RuRhCo2Al4 (Pmm2)

The starting structure is that of RuAl (Pm-3m), with 1/2 of the Ru replaced by Co and 1/4 of the Ru replaced by Rh in one ordered arrangement.

How was it computed?
VASP relaxed the cell in PBEsol, with PBE PAW potentials (Al, Co, Ru_pv, Rh_pv), a 450 eV cutoff, Gaussian smearing of 0.1 eV. A copy was also relaxed with the machine-learned potential PET-OMat-S.

Computing times, on virtual CPUs of a shared server
Method | k-points | One run
PBEsol (VASP) | 11×8×2 | 3.5 min on 6 CPUs
PET-OMat-S | n/a | under 1 s on 1 CPU
One run is the wall time to compute the 16-atom cell from scratch, at fixed geometry with those k-points, plus any analysis of its bands, orbitals and charges, which differs between methods.

The density of states is a broadened average over interpolated bands, and can be 20% or more from the value at the Fermi level itself. The properties listed below are for a state with no moment on Co. The k-mesh alone can make changes of about 3% in the density of states, so its trend here is hardly resolved.

Where are the atoms?
The crystal is orthorhombic, Pmm2 (No. 25), with a = 2.927 Å, b = 4.096 Å, c = 16.360 Å. Its sites are Al 1a (0, 0, 0.9940), 1b (0, 1/2, 0.1235), 1a (0, 0, 0.2520), 1b (0, 1/2, 0.3839), 1a (0, 0, 0.5070), 1b (0, 1/2, 0.6268), 1a (0, 0, 0.7479), 1b (0, 1/2, 0.8657); Co 1d (1/2, 1/2, 0.5091), 1c (1/2, 0, 0.6282), 1d (1/2, 1/2, 0.7468), 1c (1/2, 0, 0.8677); Ru 1c (1/2, 0, 0.1218), 1c (1/2, 0, 0.3824); Rh 1d (1/2, 1/2, 0.2529), 1d (1/2, 1/2, 0.9903).

What does the calculation predict?
Property | Method and value
Formation energy (eV/atom) | PBEsol gives −0.751, PET-OMat-S gives −0.739
Volume per atom (Å³) | PBEsol gives 12.26, PET-OMat-S gives 12.61
Bulk modulus (GPa) | PET-OMat-S gives 184
Density of states within 0.4 eV of E_F (states/eV per atom) | PBEsol gives 0.40

It has no band gap in PBEsol, and the states at the Fermi level are mainly Co d and Ru d.

What is known of its stability?
At 0 K, PET-OMat-S finds no imaginary vibration in a supercell of 64 atoms.